Relaxed structures: ZrO2

In ZrO2, one Zr atom in 16 was replaced by Rh or Ir. All runs used one cell of 48 atoms, in which the atoms and the lattice relaxed.

ZrO2 (P42/nmc), relaxed in r2SCAN+rVV10:
{"group": "P4_2/nmc", "origin": 2, "cell": {"a": 3.594, "c": 5.202}, "sites": [["O", "4d", 0.25, 0.25, 0.4495], ["Zr", "2a", 0.25, 0.75, 0.25]]}

Rh substituting for Zr in ZrO2 (P42/nmc), 1 in 16, spin-polarized, relaxed in HSE06:
{"group": "Fmm2", "cell": {"a": 14.166, "b": 14.534, "c": 10.445}, "sites": [["O", "8c", 0, 0.12, 0.9063], ["O", "8c", 0, 0.1239, 0.6562], ["O", "8c", 0, 0.1279, 0.159], ["O", "8c", 0, 0.1528, 0.4123], ["O", "8d", 0.1051, 0, 0.3415], ["O", "8d", 0.1168, 0, 0.0966], ["O", "8d", 0.1221, 0, 0.597], ["O", "8d", 0.1297, 0, 0.8468], ["O", "16e", 0.1275, 0.25, 0.5948], ["O", "16e", 0.1303, 0.2357, 0.8438], ["O", "16e", 0.2413, 0.1161, 0.3988], ["O", "16e", 0.2467, 0.1226, 0.1479], ["Rh", "4a", 0, 0, 0.2153], ["Zr", "4a", 0, 0, 0.7556], ["Zr", "8b", 0.25, 0.25, 0.2382], ["Zr", "8c", 0, 0.2486, 0.755], ["Zr", "8d", 0.2392, 0, 0.2537], ["Zr", "16e", 0.1207, 0.1233, 0.5046], ["Zr", "16e", 0.1296, 0.1259, 0.9949]]}

Rh substituting for Zr in ZrO2 (P42/nmc), 1 in 16, spin-polarized, relaxed in PBEsol:
{"group": "Fmm2", "cell": {"a": 14.164, "b": 14.513, "c": 10.366}, "sites": [["O", "8c", 0, 0.1214, 0.653], ["O", "8c", 0, 0.1221, 0.9036], ["O", "8c", 0, 0.1277, 0.1562], ["O", "8c", 0, 0.1511, 0.4088], ["O", "8d", 0.1062, 0, 0.3435], ["O", "8d", 0.1178, 0, 0.0983], ["O", "8d", 0.1281, 0, 0.5988], ["O", "8d", 0.1286, 0, 0.8491], ["O", "16e", 0.1244, 0.249, 0.598], ["O", "16e", 0.1302, 0.2382, 0.8476], ["O", "16e", 0.2428, 0.1167, 0.3963], ["O", "16e", 0.246, 0.1244, 0.1462], ["Rh", "4a", 0, 0, 0.2169], ["Zr", "4a", 0, 0, 0.7564], ["Zr", "8b", 0.25, 0.25, 0.2408], ["Zr", "8c", 0, 0.2475, 0.7538], ["Zr", "8d", 0.2416, 0, 0.2513], ["Zr", "16e", 0.1212, 0.1233, 0.5024], ["Zr", "16e", 0.129, 0.1266, 0.9964]]}

Rh substituting for Zr in ZrO2 (P42/nmc), 1 in 16, spin-polarized, relaxed in r2SCAN:
{"group": "Fmm2", "cell": {"a": 14.227, "b": 14.58, "c": 10.479}, "sites": [["O", "8c", 0, 0.1208, 0.9063], ["O", "8c", 0, 0.1232, 0.6558], ["O", "8c", 0, 0.1281, 0.1583], ["O", "8c", 0, 0.1518, 0.4113], ["O", "8d", 0.1059, 0, 0.3419], ["O", "8d", 0.1174, 0, 0.0962], ["O", "8d", 0.1241, 0, 0.5968], ["O", "8d", 0.1292, 0, 0.8465], ["O", "16e", 0.1267, 0.2496, 0.5951], ["O", "16e", 0.1301, 0.2368, 0.8445], ["O", "16e", 0.242, 0.1165, 0.3989], ["O", "16e", 0.2464, 0.1232, 0.1484], ["Rh", "4a", 0, 0, 0.2159], ["Zr", "4a", 0, 0, 0.7556], ["Zr", "8b", 0.25, 0.25, 0.2395], ["Zr", "8c", 0, 0.2482, 0.7546], ["Zr", "8d", 0.2404, 0, 0.2527], ["Zr", "16e", 0.1209, 0.1233, 0.5036], ["Zr", "16e", 0.1293, 0.1263, 0.9956]]}

Rh substituting for Zr in ZrO2 (P42/nmc), 1 in 16, spin-polarized, relaxed in r2SCAN+rVV10:
{"group": "Fmm2", "cell": {"a": 14.204, "b": 14.54, "c": 10.414}, "sites": [["O", "8c", 0, 0.1217, 0.9045], ["O", "8c", 0, 0.1219, 0.6538], ["O", "8c", 0, 0.1279, 0.1567], ["O", "8c", 0, 0.1508, 0.4092], ["O", "8d", 0.1064, 0, 0.3433], ["O", "8d", 0.1177, 0, 0.0975], ["O", "8d", 0.1271, 0, 0.5981], ["O", "8d", 0.1288, 0, 0.8481], ["O", "16e", 0.1251, 0.2491, 0.597], ["O", "16e", 0.13, 0.238, 0.8465], ["O", "16e", 0.2427, 0.117, 0.3973], ["O", "16e", 0.246, 0.124, 0.1472], ["Rh", "4a", 0, 0, 0.2171], ["Zr", "4a", 0, 0, 0.756], ["Zr", "8b", 0.25, 0.25, 0.2409], ["Zr", "8c", 0, 0.2478, 0.7539], ["Zr", "8d", 0.2415, 0, 0.2516], ["Zr", "16e", 0.1211, 0.1233, 0.5024], ["Zr", "16e", 0.1289, 0.1265, 0.9963]]}

Ir substituting for Zr in ZrO2 (P42/nmc), 1 in 16, spin-polarized, relaxed in HSE06:
{"group": "C2", "cell": {"a": 14.2, "b": 10.456, "c": 10.158, "beta": 134.33}, "sites": [["Ir", "2a", 0, 0.2163, 0], ["O", "4c", 0.1051, 0.8451, 0.4711], ["O", "4c", 0.1056, 0.3436, 0.9988], ["O", "4c", 0.1154, 0.0973, 0.9987], ["O", "4c", 0.1199, 0.9092, 0.2403], ["O", "4c", 0.1199, 0.5956, 0.4979], ["O", "4c", 0.1223, 0.0962, 0.5006], ["O", "4c", 0.1232, 0.6581, 0.2466], ["O", "4c", 0.1232, 0.5991, 0.0003], ["O", "4c", 0.1234, 0.1499, 0.7546], ["O", "4c", 0.1249, 0.4008, 0.7663], ["O", "4c", 0.1298, 0.8485, 0.0002], ["O", "4c", 0.1317, 0.163, 0.259], ["O", "4c", 0.1324, 0.6501, 0.7558], ["O", "4c", 0.1345, 0.3451, 0.5291], ["O", "4c", 0.1424, 0.9007, 0.7674], ["O", "4c", 0.153, 0.415, 0.3059], ["Zr", "2a", 0, 0.7584, 0], ["Zr", "2b", 0, 0.2404, 0.5], ["Zr", "2b", 0, 0.7391, 0.5], ["Zr", "4c", 0.0017, 0.5056, 0.2451], ["Zr", "4c", 0.004, 0.996, 0.747], ["Zr", "4c", 0.2399, 0.2555, 0.9995], ["Zr", "4c", 0.2438, 0.497, 0.7469], ["Zr", "4c", 0.2439, 0.5063, 0.2464], ["Zr", "4c", 0.2476, 0.7575, 0.4953]]}

Ir substituting for Zr in ZrO2 (P42/nmc), 1 in 16, spin-polarized, relaxed in PBEsol:
{"group": "C2", "cell": {"a": 14.189, "b": 10.38, "c": 10.149, "beta": 134.34}, "sites": [["Ir", "2a", 0, 0.2177, 0], ["O", "4c", 0.1066, 0.345, 0.9991], ["O", "4c", 0.1077, 0.8488, 0.4762], ["O", "4c", 0.1167, 0.0992, 0.9987], ["O", "4c", 0.1211, 0.6554, 0.2425], ["O", "4c", 0.1214, 0.148, 0.7512], ["O", "4c", 0.1214, 0.9069, 0.2435], ["O", "4c", 0.1222, 0.5987, 0.4965], ["O", "4c", 0.1255, 0.3982, 0.7651], ["O", "4c", 0.1261, 0.0994, 0.5019], ["O", "4c", 0.1284, 0.6008, 0.0006], ["O", "4c", 0.129, 0.8507, 0.0005], ["O", "4c", 0.1311, 0.6482, 0.7526], ["O", "4c", 0.1314, 0.1606, 0.258], ["O", "4c", 0.1326, 0.3486, 0.5249], ["O", "4c", 0.1405, 0.8981, 0.7664], ["O", "4c", 0.1512, 0.4119, 0.3027], ["Zr", "2a", 0, 0.759, 0], ["Zr", "2b", 0, 0.2429, 0.5], ["Zr", "2b", 0, 0.7414, 0.5], ["Zr", "4c", 0.0012, 0.504, 0.2451], ["Zr", "4c", 0.0029, 0.9973, 0.7457], ["Zr", "4c", 0.2419, 0.2533, 0.9993], ["Zr", "4c", 0.2438, 0.4982, 0.7457], ["Zr", "4c", 0.2445, 0.5043, 0.2468], ["Zr", "4c", 0.2468, 0.756, 0.4938]]}

Ir substituting for Zr in ZrO2 (P42/nmc), 1 in 16, spin-polarized, relaxed in r2SCAN:
{"group": "C2", "cell": {"a": 14.253, "b": 10.489, "c": 10.193, "beta": 134.35}, "sites": [["Ir", "2a", 0, 0.2168, 0], ["O", "4c", 0.1064, 0.8458, 0.4734], ["O", "4c", 0.1065, 0.3436, 0.9992], ["O", "4c", 0.1163, 0.0972, 0.9992], ["O", "4c", 0.1207, 0.9091, 0.2417], ["O", "4c", 0.121, 0.5961, 0.4977], ["O", "4c", 0.1227, 0.6578, 0.2455], ["O", "4c", 0.1228, 0.1504, 0.7537], ["O", "4c", 0.1235, 0.0965, 0.5014], ["O", "4c", 0.1248, 0.5989, 0.0002], ["O", "4c", 0.1251, 0.4008, 0.7657], ["O", "4c", 0.1294, 0.8483, 0.0003], ["O", "4c", 0.1308, 0.1621, 0.259], ["O", "4c", 0.1318, 0.6504, 0.7545], ["O", "4c", 0.1335, 0.3458, 0.5269], ["O", "4c", 0.1412, 0.9008, 0.7666], ["O", "4c", 0.1519, 0.414, 0.3038], ["Zr", "2a", 0, 0.7581, 0], ["Zr", "2b", 0, 0.2415, 0.5], ["Zr", "2b", 0, 0.7406, 0.5], ["Zr", "4c", 0.0017, 0.5048, 0.2455], ["Zr", "4c", 0.0032, 0.997, 0.7463], ["Zr", "4c", 0.241, 0.2546, 0.9996], ["Zr", "4c", 0.2437, 0.4975, 0.7464], ["Zr", "4c", 0.2441, 0.5052, 0.2463], ["Zr", "4c", 0.2474, 0.7569, 0.4949]]}

Ir substituting for Zr in ZrO2 (P42/nmc), 1 in 16, spin-polarized, relaxed in r2SCAN+rVV10:
{"group": "C2", "cell": {"a": 14.225, "b": 10.426, "c": 10.172, "beta": 134.36}, "sites": [["Ir", "2a", 0, 0.218, 0], ["O", "4c", 0.1071, 0.3449, 0.9996], ["O", "4c", 0.1078, 0.8478, 0.4759], ["O", "4c", 0.1169, 0.0986, 0.9994], ["O", "4c", 0.1213, 0.9075, 0.2429], ["O", "4c", 0.1217, 0.6561, 0.2437], ["O", "4c", 0.1219, 0.1491, 0.7523], ["O", "4c", 0.1223, 0.598, 0.4973], ["O", "4c", 0.1252, 0.3992, 0.7648], ["O", "4c", 0.1252, 0.0983, 0.5022], ["O", "4c", 0.1271, 0.6001, 0.0003], ["O", "4c", 0.129, 0.8498, 0.0004], ["O", "4c", 0.13, 0.1604, 0.2583], ["O", "4c", 0.131, 0.6492, 0.753], ["O", "4c", 0.1325, 0.3477, 0.5247], ["O", "4c", 0.14, 0.8992, 0.7656], ["O", "4c", 0.1509, 0.4121, 0.3018], ["Zr", "2a", 0, 0.7583, 0], ["Zr", "2b", 0, 0.2427, 0.5], ["Zr", "2b", 0, 0.7419, 0.5], ["Zr", "4c", 0.0016, 0.5041, 0.2456], ["Zr", "4c", 0.0025, 0.9977, 0.7459], ["Zr", "4c", 0.2419, 0.2536, 0.9997], ["Zr", "4c", 0.2438, 0.498, 0.746], ["Zr", "4c", 0.2444, 0.5042, 0.2463], ["Zr", "4c", 0.2471, 0.7561, 0.4944]]}
